Relaxed structures: AgLiS

Biaxial strain was applied to AgLiS in the (010) plane. Positive strain is tensile. The atoms and the rest of the lattice relaxed, so that the only stress is the imposed one.

AgLiS (Cmcm), relaxed in LDA (Quantum ESPRESSO) (doubtful):
{"group": "Cmcm", "cell": {"a": 4.507, "b": 6.407, "c": 7.11}, "sites": [["Ag", "4a", 0, 0, 0], ["Li", "4c", 0, 0.3833, 0.75], ["S", "4c", 0, 0.2418, 0.25]]}

AgLiS (Cmcm), -2% biaxial strain in the (010) plane, relaxed in LDA (Quantum ESPRESSO):
{"group": "Cmcm", "cell": {"a": 4.416, "b": 6.496, "c": 6.966}, "sites": [["Ag", "4a", 0, 0, 0], ["Li", "4c", 0, 0.3827, 0.75], ["S", "4c", 0, 0.2472, 0.25]]}

AgLiS (Cmcm), -1% biaxial strain in the (010) plane, relaxed in LDA (Quantum ESPRESSO):
{"group": "Cmcm", "cell": {"a": 4.462, "b": 6.453, "c": 7.037}, "sites": [["Ag", "4a", 0, 0, 0], ["Li", "4c", 0, 0.3831, 0.75], ["S", "4c", 0, 0.2446, 0.25]]}

AgLiS (Cmcm), +1% biaxial strain in the (010) plane, relaxed in LDA (Quantum ESPRESSO):
{"group": "Cmcm", "cell": {"a": 4.552, "b": 6.361, "c": 7.179}, "sites": [["Ag", "4a", 0, 0, 0], ["Li", "4c", 0, 0.3833, 0.75], ["S", "4c", 0, 0.2394, 0.25]]}

AgLiS (Cmcm), +2% biaxial strain in the (010) plane, relaxed in LDA (Quantum ESPRESSO):
{"group": "Cmcm", "cell": {"a": 4.597, "b": 6.311, "c": 7.25}, "sites": [["Ag", "4a", 0, 0, 0], ["Li", "4c", 0, 0.3832, 0.75], ["S", "4c", 0, 0.237, 0.25]]}

AgLiS (Cmcm), +2% biaxial strain in the (010) plane, other dimensions held, relaxed in LDA (Quantum ESPRESSO):
{"group": "Cmcm", "cell": {"a": 4.597, "b": 6.408, "c": 7.25}, "sites": [["Ag", "4a", 0, 0, 0], ["Li", "4c", 0, 0.3887, 0.75], ["S", "4c", 0, 0.2336, 0.25]]}
